Relaxed structures: WO3

Shear strain was applied to WO3 between [1-100] and [0001]. The strain is the decrease of the right angle between them, in hundredths of a radian. Only the atoms relaxed in the strained cells.

WO3 (P6/mmm), relaxed in SOGGA (VASP):
{"group": "P6/mmm", "cell": {"a": 7.398, "c": 3.804}, "sites": [["O", "3g", 0, 0.5, 0.5], ["O", "6l", 0.2146, 0.4291, 0], ["W", "3f", 0, 0.5, 0]]}

WO3 (P6/mmm), relaxed in AM05 (SIESTA):
{"group": "P6/mmm", "cell": {"a": 7.408, "c": 3.809}, "sites": [["O", "3g", 0, 0.5, 0.5], ["O", "6l", 0.2145, 0.429, 0], ["W", "3f", 0, 0.5, 0]]}

WO3 (P6/mmm), +1.12% shear strain between [1-100] and [0001], relaxed in HSE06 (VASP):
{"group": "C2/m", "cell": {"a": 12.765, "b": 7.37, "c": 3.79, "beta": 90.64}, "sites": [["O", "2d", 0, 0.5, 0.5], ["O", "4f", 0.25, 0.25, 0.5], ["O", "4i", 0.2143, 0, 0.9988], ["O", "8j", 0.1072, 0.3215, 0.9994], ["W", "2b", 0, 0.5, 0], ["W", "4e", 0.25, 0.25, 0]]}

WO3 (P6/mmm), +1.12% shear strain between [1-100] and [0001], relaxed in PBEsol (VASP):
{"group": "C2/m", "cell": {"a": 12.83, "b": 7.407, "c": 3.808, "beta": 90.64}, "sites": [["O", "2d", 0, 0.5, 0.5], ["O", "4f", 0.25, 0.25, 0.5], ["O", "4i", 0.2146, 0, 0.9988], ["O", "8j", 0.1073, 0.3218, 0.9994], ["W", "2b", 0, 0.5, 0], ["W", "4e", 0.25, 0.25, 0]]}

WO3 (P6/mmm), +1.12% shear strain between [1-100] and [0001], relaxed in r2SCAN (VASP):
{"group": "C2/m", "cell": {"a": 12.825, "b": 7.404, "c": 3.808, "beta": 90.64}, "sites": [["O", "2d", 0, 0.5, 0.5], ["O", "4f", 0.25, 0.25, 0.5], ["O", "4i", 0.2142, 0, 0.9987], ["O", "8j", 0.1071, 0.3213, 0.9994], ["W", "2b", 0, 0.5, 0], ["W", "4e", 0.25, 0.25, 0]]}

WO3 (P6/mmm), +1.12% shear strain between [1-100] and [0001], relaxed in SOGGA (VASP):
{"group": "C2/m", "cell": {"a": 12.814, "b": 7.398, "c": 3.804, "beta": 90.64}, "sites": [["O", "2d", 0, 0.5, 0.5], ["O", "4f", 0.25, 0.25, 0.5], ["O", "4i", 0.2146, 0, 0.9988], ["O", "8j", 0.1073, 0.3218, 0.9994], ["W", "2b", 0, 0.5, 0], ["W", "4e", 0.25, 0.25, 0]]}

WO3 (P6/mmm), +1.12% shear strain between [1-100] and [0001], relaxed in AM05 (SIESTA):
{"group": "C2/m", "cell": {"a": 12.831, "b": 7.408, "c": 3.809, "beta": 90.64}, "sites": [["O", "2d", 0, 0.5, 0.5], ["O", "4f", 0.25, 0.25, 0.5], ["O", "4i", 0.2145, 0, 0.9987], ["O", "8j", 0.1072, 0.3217, 0.9994], ["W", "2b", 0, 0.5, 0], ["W", "4e", 0.25, 0.25, 0]]}

WO3 (P6/mmm), +2.25% shear strain between [1-100] and [0001], relaxed in HSE06 (VASP):
{"group": "C2/m", "cell": {"a": 12.765, "b": 7.37, "c": 3.79, "beta": 91.29}, "sites": [["O", "2d", 0, 0.5, 0.5], ["O", "4f", 0.25, 0.25, 0.5], ["O", "4i", 0.2143, 0, 0.9975], ["O", "8j", 0.1071, 0.3215, 0.9988], ["W", "2b", 0, 0.5, 0], ["W", "4e", 0.25, 0.25, 0]]}

WO3 (P6/mmm), +2.25% shear strain between [1-100] and [0001], relaxed in PBEsol (VASP):
{"group": "C2/m", "cell": {"a": 12.831, "b": 7.407, "c": 3.809, "beta": 91.29}, "sites": [["O", "2d", 0, 0.5, 0.5], ["O", "4f", 0.25, 0.25, 0.5], ["O", "4i", 0.2146, 0, 0.9975], ["O", "8j", 0.1073, 0.3218, 0.9988], ["W", "2b", 0, 0.5, 0], ["W", "4e", 0.25, 0.25, 0]]}

WO3 (P6/mmm), +2.25% shear strain between [1-100] and [0001], relaxed in r2SCAN (VASP):
{"group": "C2/m", "cell": {"a": 12.825, "b": 7.404, "c": 3.808, "beta": 91.29}, "sites": [["O", "2d", 0, 0.5, 0.5], ["O", "4f", 0.25, 0.25, 0.5], ["O", "4i", 0.2142, 0, 0.9975], ["O", "8j", 0.1071, 0.3213, 0.9987], ["W", "2b", 0, 0.5, 0], ["W", "4e", 0.25, 0.25, 0]]}

WO3 (P6/mmm), +2.25% shear strain between [1-100] and [0001], relaxed in SOGGA (VASP):
{"group": "C2/m", "cell": {"a": 12.814, "b": 7.398, "c": 3.804, "beta": 91.29}, "sites": [["O", "2d", 0, 0.5, 0.5], ["O", "4f", 0.25, 0.25, 0.5], ["O", "4i", 0.2146, 0, 0.9975], ["O", "8j", 0.1073, 0.3218, 0.9988], ["W", "2b", 0, 0.5, 0], ["W", "4e", 0.25, 0.25, 0]]}

WO3 (P6/mmm), +2.25% shear strain between [1-100] and [0001], relaxed in AM05 (SIESTA):
{"group": "C2/m", "cell": {"a": 12.832, "b": 7.408, "c": 3.809, "beta": 91.29}, "sites": [["O", "2d", 0, 0.5, 0.5], ["O", "4f", 0.25, 0.25, 0.5], ["O", "4i", 0.2145, 0, 0.9975], ["O", "8j", 0.1072, 0.3217, 0.9987], ["W", "2b", 0, 0.5, 0], ["W", "4e", 0.25, 0.25, 0]]}

WO3 (P6/mmm), +3.38% shear strain between [1-100] and [0001], relaxed in HSE06 (VASP):
{"group": "C2/m", "cell": {"a": 12.766, "b": 7.37, "c": 3.791, "beta": 91.94}, "sites": [["O", "2d", 0, 0.5, 0.5], ["O", "4f", 0.25, 0.25, 0.5], ["O", "4i", 0.2143, 0, 0.9963], ["O", "8j", 0.1071, 0.3214, 0.9981], ["W", "2b", 0, 0.5, 0], ["W", "4e", 0.25, 0.25, 0]]}

WO3 (P6/mmm), +3.38% shear strain between [1-100] and [0001], relaxed in PBEsol (VASP):
{"group": "C2/m", "cell": {"a": 12.832, "b": 7.407, "c": 3.809, "beta": 91.94}, "sites": [["O", "2d", 0, 0.5, 0.5], ["O", "4f", 0.25, 0.25, 0.5], ["O", "4i", 0.2145, 0, 0.9962], ["O", "8j", 0.1073, 0.3218, 0.9981], ["W", "2b", 0, 0.5, 0], ["W", "4e", 0.25, 0.25, 0]]}

WO3 (P6/mmm), +3.38% shear strain between [1-100] and [0001], relaxed in r2SCAN (VASP):
{"group": "C2/m", "cell": {"a": 12.826, "b": 7.404, "c": 3.809, "beta": 91.94}, "sites": [["O", "2d", 0, 0.5, 0.5], ["O", "4f", 0.25, 0.25, 0.5], ["O", "4i", 0.2142, 0, 0.9962], ["O", "8j", 0.1071, 0.3212, 0.9981], ["W", "2b", 0, 0.5, 0], ["W", "4e", 0.25, 0.25, 0]]}

WO3 (P6/mmm), +3.38% shear strain between [1-100] and [0001], relaxed in SOGGA (VASP):
{"group": "C2/m", "cell": {"a": 12.815, "b": 7.398, "c": 3.804, "beta": 91.94}, "sites": [["O", "2d", 0, 0.5, 0.5], ["O", "4f", 0.25, 0.25, 0.5], ["O", "4i", 0.2146, 0, 0.9963], ["O", "8j", 0.1073, 0.3218, 0.9981], ["W", "2b", 0, 0.5, 0], ["W", "4e", 0.25, 0.25, 0]]}

WO3 (P6/mmm), +3.38% shear strain between [1-100] and [0001], relaxed in AM05 (SIESTA):
{"group": "C2/m", "cell": {"a": 12.833, "b": 7.408, "c": 3.81, "beta": 91.94}, "sites": [["O", "2d", 0, 0.5, 0.5], ["O", "4f", 0.25, 0.25, 0.5], ["O", "4i", 0.2145, 0, 0.9962], ["O", "8j", 0.1072, 0.3217, 0.9981], ["W", "2b", 0, 0.5, 0], ["W", "4e", 0.25, 0.25, 0]]}
